Relaxed structures: Au2AgIn2

Hydrostatic pressure was applied to Au2AgIn2. The atoms and the lattice relaxed at each pressure.

Au2AgIn2 (P3m1), at 2 GPa, relaxed in PBE+D3(BJ) (VASP):
{"group": "P3m1", "cell": {"a": 3.026, "c": 24.841}, "sites": [["Ag", "1b", "1/3", "2/3", 0.7683], ["Ag", "1b", "1/3", "2/3", 0.95], ["Au", "1b", "1/3", "2/3", 0.1323], ["Au", "1c", "2/3", "1/3", 0.0399], ["Au", "1c", "2/3", "1/3", 0.4501], ["Au", "1c", "2/3", "1/3", 0.8595], ["In", "1b", "1/3", "2/3", 0.35], ["In", "1b", "1/3", "2/3", 0.5502], ["In", "1c", "2/3", "1/3", 0.2292], ["In", "1c", "2/3", "1/3", 0.6705]]}

Au2AgIn2 (P3m1), at 4 GPa, relaxed in PBE+D3(BJ) (VASP):
{"group": "P3m1", "cell": {"a": 3.007, "c": 24.601}, "sites": [["Ag", "1b", "1/3", "2/3", 0.7668], ["Ag", "1b", "1/3", "2/3", 0.9498], ["Au", "1b", "1/3", "2/3", 0.1336], ["Au", "1c", "2/3", "1/3", 0.0405], ["Au", "1c", "2/3", "1/3", 0.4503], ["Au", "1c", "2/3", "1/3", 0.8586], ["In", "1b", "1/3", "2/3", 0.35], ["In", "1b", "1/3", "2/3", 0.5505], ["In", "1c", "2/3", "1/3", 0.231], ["In", "1c", "2/3", "1/3", 0.669]]}

Au2AgIn2 (P3m1), at 6 GPa, relaxed in PBE+D3(BJ) (VASP):
{"group": "P3m1", "cell": {"a": 2.988, "c": 24.416}, "sites": [["Ag", "1b", "1/3", "2/3", 0.7657], ["Ag", "1b", "1/3", "2/3", 0.9496], ["Au", "1b", "1/3", "2/3", 0.1346], ["Au", "1c", "2/3", "1/3", 0.0408], ["Au", "1c", "2/3", "1/3", 0.4504], ["Au", "1c", "2/3", "1/3", 0.858], ["In", "1b", "1/3", "2/3", 0.3499], ["In", "1b", "1/3", "2/3", 0.5508], ["In", "1c", "2/3", "1/3", 0.2323], ["In", "1c", "2/3", "1/3", 0.6679]]}
